Relaxed structures: CsBr3

Films of CsBr3 with (11-20) faces were cut to different thicknesses. Each has the bulk's composition, and bare surfaces. The in-plane lattice was held at the bulk's, and all atoms relaxed.

CsBr3 (R-3m), relaxed in HSE06:
{"group": "R-3m", "cell": {"a": 6.655, "c": 12.567}, "sites": [["Br", "3b", 0, 0, 0.5], ["Br", "6c", 0, 0, 0.2979], ["Cs", "3a", 0, 0, 0]]}

CsBr3 (R-3m), relaxed in PBEsol:
{"group": "R-3m", "cell": {"a": 6.383, "c": 12.315}, "sites": [["Br", "3b", 0, 0, 0.5], ["Br", "6c", 0, 0, 0.2936], ["Cs", "3a", 0, 0, 0]]}

The (11-20) surface of CsBr3 (R-3m), 6.4 Å film, relaxed in HSE06:
8
Lattice="5.6867 -0.0576 0 -2.0112 8.5186 0 0 0 16.1913" pbc="T T F"
Br 2.843 -0.029 6.218
Br 4.525 1.885 6.178
Br -0.849 6.576 6.178
Cs 1.838 4.231 7.071
Cs 0 0 9.121
Br 3 2.288 10.013
Br -1.006 4.259 9.974
Br 0.676 6.173 10.013

The (11-20) surface of CsBr3 (R-3m), 6.4 Å film, relaxed in PBEsol:
8
Lattice="5.5165 -0.0004 0 -1.8683 8.2269 0 0 0 16.1913" pbc="T T F"
Br 4.49 1.872 6.242
Br -0.842 6.355 6.242
Br 2.758 0 6.301
Cs 1.824 4.113 7.07
Cs 0 0 9.122
Br 2.85 2.241 9.949
Br -0.934 4.113 9.89
Br 0.798 5.985 9.949

The (11-20) surface of CsBr3 (R-3m), 6.4 Å film, relaxed in r2SCAN:
8
Lattice="5.6052 -0.0237 0 -1.9331 8.3747 0 0 0 16.1913" pbc="T T F"
Br 4.561 1.864 6.227
Br -0.889 6.488 6.227
Br 2.803 -0.012 6.283
Cs 1.836 4.176 7.007
Cs 0 0 9.184
Br -0.967 4.187 9.908
Br 2.88 2.288 9.965
Br 0.792 6.063 9.965

The (11-20) surface of CsBr3 (R-3m), 9.6 Å film, relaxed in HSE06:
12
Lattice="5.6867 -0.0576 0 -2.0112 8.5186 0 0 0 19.3826" pbc="T T F"
Br 2.843 -0.029 6.248
Br 4.615 1.798 6.235
Br -0.939 6.663 6.235
Cs 1.838 4.231 6.555
Cs 0 0 9.691
Br 2.819 2.474 9.691
Br -1.006 4.259 9.691
Br 0.856 5.987 9.691
Cs 1.838 4.231 12.828
Br 2.843 -0.029 13.134
Br 4.615 1.798 13.147
Br -0.939 6.663 13.147

The (11-20) surface of CsBr3 (R-3m), 9.6 Å film, relaxed in PBEsol:
12
Lattice="5.5165 -0.0004 0 -1.8683 8.2269 0 0 0 19.3826" pbc="T T F"
Br 2.758 0 6.436
Br 4.585 1.773 6.419
Br -0.937 6.453 6.419
Cs 1.824 4.113 6.669
Cs 0 0 9.691
Br 2.715 2.388 9.691
Br -0.934 4.113 9.691
Br 0.933 5.839 9.691
Cs 1.824 4.113 12.714
Br 2.758 0 12.946
Br 4.585 1.773 12.964
Br -0.937 6.453 12.964

The (11-20) surface of CsBr3 (R-3m), 9.6 Å film, relaxed in r2SCAN:
12
Lattice="5.6052 -0.0237 0 -1.9331 8.3747 0 0 0 19.3826" pbc="T T F"
Br 4.645 1.776 6.348
Br -0.972 6.575 6.348
Br 2.803 -0.012 6.369
Cs 1.836 4.176 6.603
Cs 0 0 9.691
Br 2.756 2.424 9.691
Br -0.967 4.187 9.691
Br 0.917 5.927 9.691
Cs 1.836 4.176 12.779
Br 2.803 -0.012 13.013
Br 4.645 1.776 13.035
Br -0.972 6.575 13.035

The (11-20) surface of CsBr3 (R-3m), 12.8 Å film, relaxed in HSE06:
16
Lattice="5.6867 -0.0576 0 -2.0112 8.5186 0 0 0 22.5739" pbc="T T F"
Br 4.6 1.811 6.14
Br -0.925 6.65 6.14
Br 2.843 -0.029 6.16
Cs 1.838 4.231 6.575
Cs 0 0 9.37
Br 2.797 2.498 9.685
Br -1.006 4.259 9.659
Br 0.879 5.963 9.685
Br 2.843 -0.029 12.915
Br 4.727 1.675 12.889
Br -1.052 6.786 12.889
Cs 1.838 4.231 13.204
Cs 0 0 15.999
Br 2.924 2.362 16.433
Br -1.006 4.259 16.414
Br 0.751 6.099 16.433

The (11-20) surface of CsBr3 (R-3m), 12.8 Å film, relaxed in PBEsol:
16
Lattice="5.5165 -0.0004 0 -1.8683 8.2269 0 0 0 22.5739" pbc="T T F"
Br 2.758 0 6.403
Br 4.564 1.795 6.375
Br -0.916 6.432 6.375
Cs 1.824 4.113 6.738
Cs 0 0 9.49
Br -0.934 4.113 9.727
Br 2.693 2.412 9.759
Br 0.955 5.815 9.759
Br 2.758 0 12.847
Br 4.648 1.701 12.814
Br -1 6.525 12.814
Cs 1.824 4.113 13.084
Cs 0 0 15.836
Br 2.776 2.318 16.199
Br -0.934 4.113 16.171
Br 0.872 5.909 16.199

The (11-20) surface of CsBr3 (R-3m), 12.8 Å film, relaxed in r2SCAN:
16
Lattice="5.6052 -0.0237 0 -1.9331 8.3747 0 0 0 22.5739" pbc="T T F"
Br 2.803 -0.012 6.311
Br 4.625 1.796 6.28
Br -0.953 6.555 6.28
Cs 1.836 4.176 6.635
Cs 0 0 9.471
Br 2.733 2.448 9.721
Br -0.967 4.187 9.694
Br 0.939 5.903 9.721
Br 2.803 -0.012 12.88
Br 4.708 1.704 12.853
Br -1.036 6.647 12.853
Cs 1.836 4.176 13.103
Cs 0 0 15.939
Br 2.816 2.356 16.294
Br -0.967 4.187 16.263
Br 0.856 5.995 16.294

The (11-20) surface of CsBr3 (R-3m), 16.0 Å film, relaxed in HSE06:
20
Lattice="5.6867 -0.0576 0 -2.0112 8.5186 0 0 0 25.7652" pbc="T T F"
Br 2.843 -0.029 6.107
Br 4.605 1.807 6.09
Br -0.93 6.654 6.09
Cs 1.838 4.231 6.48
Cs 0 0 9.396
Br 2.81 2.484 9.601
Br -1.006 4.259 9.586
Br 0.865 5.977 9.601
Br 2.843 -0.029 12.883
Br 4.753 1.646 12.883
Cs 1.838 4.231 12.883
Br -1.078 6.815 12.883
Br 2.81 2.484 16.164
Br -1.006 4.259 16.18
Br 0.865 5.977 16.164
Cs 0 0 16.369
Cs 1.838 4.231 19.285
Br 2.843 -0.029 19.658
Br 4.605 1.807 19.675
Br -0.93 6.654 19.675

The (11-20) surface of CsBr3 (R-3m), 16.0 Å film, relaxed in PBEsol:
20
Lattice="5.5165 -0.0004 0 -1.8683 8.2269 0 0 0 25.7652" pbc="T T F"
Br 2.758 0 6.42
Br 4.571 1.788 6.395
Br -0.923 6.438 6.395
Cs 1.824 4.113 6.724
Cs 0 0 9.559
Br 2.71 2.394 9.741
Br -0.934 4.113 9.722
Br 0.939 5.833 9.741
Br 2.758 0 12.883
Br 4.673 1.672 12.883
Cs 1.824 4.113 12.883
Br -1.025 6.555 12.883
Br 2.71 2.394 16.024
Br -0.934 4.113 16.043
Br 0.939 5.833 16.024
Cs 0 0 16.206
Cs 1.824 4.113 19.041
Br 2.758 0 19.345
Br 4.571 1.788 19.37
Br -0.923 6.438 19.37

The (11-20) surface of CsBr3 (R-3m), 16.0 Å film, relaxed in r2SCAN:
20
Lattice="5.6052 -0.0237 0 -1.9331 8.3747 0 0 0 25.7652" pbc="T T F"
Br 2.803 -0.012 6.289
Br 4.632 1.79 6.26
Br -0.959 6.561 6.26
Cs 1.836 4.176 6.586
Cs 0 0 9.498
Br 2.749 2.431 9.669
Br -0.967 4.187 9.654
Br 0.923 5.92 9.669
Br 2.803 -0.012 12.883
Br 4.731 1.677 12.883
Cs 1.836 4.176 12.883
Br -1.059 6.674 12.883
Br 2.749 2.431 16.096
Br -0.967 4.187 16.111
Br 0.923 5.92 16.096
Cs 0 0 16.267
Cs 1.836 4.176 19.179
Br 2.803 -0.012 19.476
Br 4.632 1.79 19.505
Br -0.959 6.561 19.505
